Relaxed structures: InGa3AsBi3

Biaxial strain was applied to InGa3AsBi3 in the (001) plane. Positive strain is tensile. Indices refer to the conventional cell of the ordered crystal (Amm2). The atoms and the rest of the lattice relaxed, so that the only stress is the imposed one.

InGa3AsBi3 (Amm2), relaxed in GAM (VASP):
{"group": "Amm2", "cell": {"a": 4.661, "b": 9.223, "c": 13.089}, "sites": [["As", "2b", 0.5, 0, 0.1323], ["Bi", "2b", 0.5, 0, 0.6245], ["Bi", "4d", 0, 0.2427, 0.37], ["Ga", "2a", 0, 0, 0.5006], ["Ga", "4e", 0.5, 0.233, 0.2444], ["In", "2a", 0, 0, 0.0138]]}

InGa3AsBi3 (Amm2), relaxed in r2SCAN+rVV10 (our DFT code):
{"group": "Amm2", "cell": {"a": 4.426, "b": 8.836, "c": 12.515}, "sites": [["As", "2b", 0.5, 0, 0.1333], ["Bi", "2b", 0.5, 0, 0.6258], ["Bi", "4d", 0, 0.2425, 0.3705], ["Ga", "2a", 0, 0, 0.5], ["Ga", "4e", 0.5, 0.2351, 0.2438], ["In", "2a", 0, 0, 0.0123]]}

InGa3AsBi3 (Amm2), -0.5% biaxial strain in the (001) plane, relaxed in r2SCAN (our DFT code):
{"group": "Amm2", "cell": {"a": 4.428, "b": 8.84, "c": 12.644}, "sites": [["As", "2b", 0.5, 0, 0.1336], ["Bi", "2b", 0.5, 0, 0.6253], ["Bi", "4d", 0, 0.2427, 0.3706], ["Ga", "2a", 0, 0, 0.4996], ["Ga", "4e", 0.5, 0.2353, 0.2439], ["In", "2a", 0, 0, 0.0126]]}

InGa3AsBi3 (Amm2), -0.5% biaxial strain in the (001) plane, relaxed in PBEsol (our DFT code):
{"group": "Amm2", "cell": {"a": 4.432, "b": 8.774, "c": 12.604}, "sites": [["As", "2b", 0.5, 0, 0.1327], ["Bi", "2b", 0.5, 0, 0.6251], ["Bi", "4d", 0, 0.243, 0.37], ["Ga", "2a", 0, 0, 0.5005], ["Ga", "4e", 0.5, 0.2351, 0.2443], ["In", "2a", 0, 0, 0.0132]]}

InGa3AsBi3 (Amm2), -0.5% biaxial strain in the (001) plane, relaxed in LDA (GPAW):
{"group": "Amm2", "cell": {"a": 4.376, "b": 8.678, "c": 12.451}, "sites": [["As", "2b", 0.5, 0, 0.1323], ["Bi", "2b", 0.5, 0, 0.625], ["Bi", "4d", 0, 0.2433, 0.3702], ["Ga", "2a", 0, 0, 0.5003], ["Ga", "4e", 0.5, 0.2365, 0.2446], ["In", "2a", 0, 0, 0.0129]]}

InGa3AsBi3 (Amm2), -0.5% biaxial strain in the (001) plane, relaxed in r2SCAN+rVV10 (our DFT code):
{"group": "Amm2", "cell": {"a": 4.404, "b": 8.791, "c": 12.581}, "sites": [["As", "2b", 0.5, 0, 0.1336], ["Bi", "2b", 0.5, 0, 0.6254], ["Bi", "4d", 0, 0.243, 0.3705], ["Ga", "2a", 0, 0, 0.4996], ["Ga", "4e", 0.5, 0.2355, 0.2439], ["In", "2a", 0, 0, 0.0127]]}

InGa3AsBi3 (Amm2), -0.5% biaxial strain in the (001) plane, relaxed in HSE06 (VASP):
{"group": "Amm2", "cell": {"a": 4.43, "b": 8.821, "c": 12.637}, "sites": [["As", "2b", 0.5, 0, 0.1341], ["Bi", "2b", 0.5, 0, 0.6247], ["Bi", "4d", 0, 0.2439, 0.3708], ["Ga", "2a", 0, 0, 0.4982], ["Ga", "4e", 0.5, 0.2368, 0.2441], ["In", "2a", 0, 0, 0.0131]]}

InGa3AsBi3 (Amm2), +0.5% biaxial strain in the (001) plane, relaxed in r2SCAN (our DFT code):
{"group": "Amm2", "cell": {"a": 4.473, "b": 8.929, "c": 12.511}, "sites": [["As", "2b", 0.5, 0, 0.1331], ["Bi", "2b", 0.5, 0, 0.6258], ["Bi", "4d", 0, 0.2422, 0.3707], ["Ga", "2a", 0, 0, 0.5], ["Ga", "4e", 0.5, 0.2347, 0.2438], ["In", "2a", 0, 0, 0.0121]]}

InGa3AsBi3 (Amm2), +0.5% biaxial strain in the (001) plane, relaxed in PBEsol (our DFT code):
{"group": "Amm2", "cell": {"a": 4.477, "b": 8.862, "c": 12.47}, "sites": [["As", "2b", 0.5, 0, 0.1319], ["Bi", "2b", 0.5, 0, 0.626], ["Bi", "4d", 0, 0.2421, 0.37], ["Ga", "2a", 0, 0, 0.5014], ["Ga", "4e", 0.5, 0.2342, 0.2442], ["In", "2a", 0, 0, 0.0124]]}

InGa3AsBi3 (Amm2), +0.5% biaxial strain in the (001) plane, relaxed in LDA (GPAW):
{"group": "Amm2", "cell": {"a": 4.42, "b": 8.765, "c": 12.313}, "sites": [["As", "2b", 0.5, 0, 0.1317], ["Bi", "2b", 0.5, 0, 0.6257], ["Bi", "4d", 0, 0.2425, 0.3702], ["Ga", "2a", 0, 0, 0.5009], ["Ga", "4e", 0.5, 0.2358, 0.2445], ["In", "2a", 0, 0, 0.0122]]}

InGa3AsBi3 (Amm2), +0.5% biaxial strain in the (001) plane, relaxed in r2SCAN+rVV10 (our DFT code):
{"group": "Amm2", "cell": {"a": 4.448, "b": 8.88, "c": 12.442}, "sites": [["As", "2b", 0.5, 0, 0.1331], ["Bi", "2b", 0.5, 0, 0.626], ["Bi", "4d", 0, 0.2423, 0.3706], ["Ga", "2a", 0, 0, 0.5001], ["Ga", "4e", 0.5, 0.2348, 0.2438], ["In", "2a", 0, 0, 0.0121]]}

InGa3AsBi3 (Amm2), +0.5% biaxial strain in the (001) plane, relaxed in HSE06 (VASP):
{"group": "Amm2", "cell": {"a": 4.475, "b": 8.91, "c": 12.561}, "sites": [["As", "2b", 0.5, 0, 0.1312], ["Bi", "2b", 0.5, 0, 0.6269], ["Bi", "4d", 0, 0.2406, 0.3698], ["Ga", "2a", 0, 0, 0.5023], ["Ga", "4e", 0.5, 0.234, 0.2447], ["In", "2a", 0, 0, 0.0106]]}

InGa3AsBi3 (Amm2), +1% biaxial strain in the (001) plane, relaxed in r2SCAN (our DFT code):
{"group": "Amm2", "cell": {"a": 4.495, "b": 8.973, "c": 12.446}, "sites": [["As", "2b", 0.5, 0, 0.1328], ["Bi", "2b", 0.5, 0, 0.6261], ["Bi", "4d", 0, 0.2418, 0.3707], ["Ga", "2a", 0, 0, 0.5004], ["Ga", "4e", 0.5, 0.2343, 0.2438], ["In", "2a", 0, 0, 0.0117]]}

InGa3AsBi3 (Amm2), +1% biaxial strain in the (001) plane, relaxed in PBEsol (our DFT code):
{"group": "Amm2", "cell": {"a": 4.499, "b": 8.906, "c": 12.398}, "sites": [["As", "2b", 0.5, 0, 0.1314], ["Bi", "2b", 0.5, 0, 0.6262], ["Bi", "4d", 0, 0.2419, 0.3699], ["Ga", "2a", 0, 0, 0.5017], ["Ga", "4e", 0.5, 0.2336, 0.2443], ["In", "2a", 0, 0, 0.0123]]}

InGa3AsBi3 (Amm2), +1% biaxial strain in the (001) plane, relaxed in LDA (GPAW):
{"group": "Amm2", "cell": {"a": 4.442, "b": 8.809, "c": 12.242}, "sites": [["As", "2b", 0.5, 0, 0.1314], ["Bi", "2b", 0.5, 0, 0.6261], ["Bi", "4d", 0, 0.2421, 0.3703], ["Ga", "2a", 0, 0, 0.5012], ["Ga", "4e", 0.5, 0.2355, 0.2445], ["In", "2a", 0, 0, 0.0119]]}

InGa3AsBi3 (Amm2), +1% biaxial strain in the (001) plane, relaxed in GAM (VASP):
{"group": "Amm2", "cell": {"a": 4.71, "b": 9.316, "c": 12.969}, "sites": [["As", "2b", 0.5, 0, 0.1317], ["Bi", "2b", 0.5, 0, 0.625], ["Bi", "4d", 0, 0.242, 0.37], ["Ga", "2a", 0, 0, 0.5012], ["Ga", "4e", 0.5, 0.2322, 0.2445], ["In", "2a", 0, 0, 0.0132]]}

InGa3AsBi3 (Amm2), +1% biaxial strain in the (001) plane, relaxed in r2SCAN+rVV10 (our DFT code):
{"group": "Amm2", "cell": {"a": 4.47, "b": 8.924, "c": 12.376}, "sites": [["As", "2b", 0.5, 0, 0.1327], ["Bi", "2b", 0.5, 0, 0.6264], ["Bi", "4d", 0, 0.2419, 0.3706], ["Ga", "2a", 0, 0, 0.5005], ["Ga", "4e", 0.5, 0.2344, 0.2438], ["In", "2a", 0, 0, 0.0117]]}

InGa3AsBi3 (Amm2), +1% biaxial strain in the (001) plane, relaxed in HSE06 (VASP):
{"group": "Amm2", "cell": {"a": 4.497, "b": 8.954, "c": 12.437}, "sites": [["As", "2b", 0.5, 0, 0.1326], ["Bi", "2b", 0.5, 0, 0.6257], ["Bi", "4d", 0, 0.2422, 0.3705], ["Ga", "2a", 0, 0, 0.5002], ["Ga", "4e", 0.5, 0.2351, 0.2444], ["In", "2a", 0, 0, 0.0117]]}

InGa3AsBi3 (Amm2), +1% biaxial strain in the (001) plane, other dimensions held, relaxed in r2SCAN (our DFT code):
{"group": "Amm2", "cell": {"a": 4.495, "b": 8.973, "c": 12.581}, "sites": [["As", "2b", 0.5, 0, 0.1331], ["Bi", "2b", 0.5, 0, 0.6258], ["Bi", "4d", 0, 0.242, 0.3707], ["Ga", "2a", 0, 0, 0.5], ["Ga", "4e", 0.5, 0.2345, 0.2439], ["In", "2a", 0, 0, 0.012]]}

InGa3AsBi3 (Amm2), +1% biaxial strain in the (001) plane, other dimensions held, relaxed in PBEsol (our DFT code):
{"group": "Amm2", "cell": {"a": 4.499, "b": 8.906, "c": 12.538}, "sites": [["As", "2b", 0.5, 0, 0.1319], ["Bi", "2b", 0.5, 0, 0.6257], ["Bi", "4d", 0, 0.2421, 0.37], ["Ga", "2a", 0, 0, 0.5013], ["Ga", "4e", 0.5, 0.234, 0.2443], ["In", "2a", 0, 0, 0.0125]]}

InGa3AsBi3 (Amm2), +1% biaxial strain in the (001) plane, other dimensions held, relaxed in LDA (GPAW):
{"group": "Amm2", "cell": {"a": 4.442, "b": 8.809, "c": 12.383}, "sites": [["As", "2b", 0.5, 0, 0.1317], ["Bi", "2b", 0.5, 0, 0.6256], ["Bi", "4d", 0, 0.2423, 0.3702], ["Ga", "2a", 0, 0, 0.501], ["Ga", "4e", 0.5, 0.2356, 0.2446], ["In", "2a", 0, 0, 0.0122]]}

InGa3AsBi3 (Amm2), +1% biaxial strain in the (001) plane, other dimensions held, relaxed in r2SCAN+rVV10 (our DFT code):
{"group": "Amm2", "cell": {"a": 4.47, "b": 8.924, "c": 12.516}, "sites": [["As", "2b", 0.5, 0, 0.1331], ["Bi", "2b", 0.5, 0, 0.6259], ["Bi", "4d", 0, 0.2422, 0.3707], ["Ga", "2a", 0, 0, 0.5], ["Ga", "4e", 0.5, 0.2347, 0.2438], ["In", "2a", 0, 0, 0.0121]]}

InGa3AsBi3 (Amm2), +1% biaxial strain in the (001) plane, other dimensions held, relaxed in HSE06 (VASP):
{"group": "Amm2", "cell": {"a": 4.497, "b": 8.954, "c": 12.58}, "sites": [["As", "2b", 0.5, 0, 0.1312], ["Bi", "2b", 0.5, 0, 0.6271], ["Bi", "4d", 0, 0.2404, 0.3699], ["Ga", "2a", 0, 0, 0.5022], ["Ga", "4e", 0.5, 0.2338, 0.2446], ["In", "2a", 0, 0, 0.0104]]}
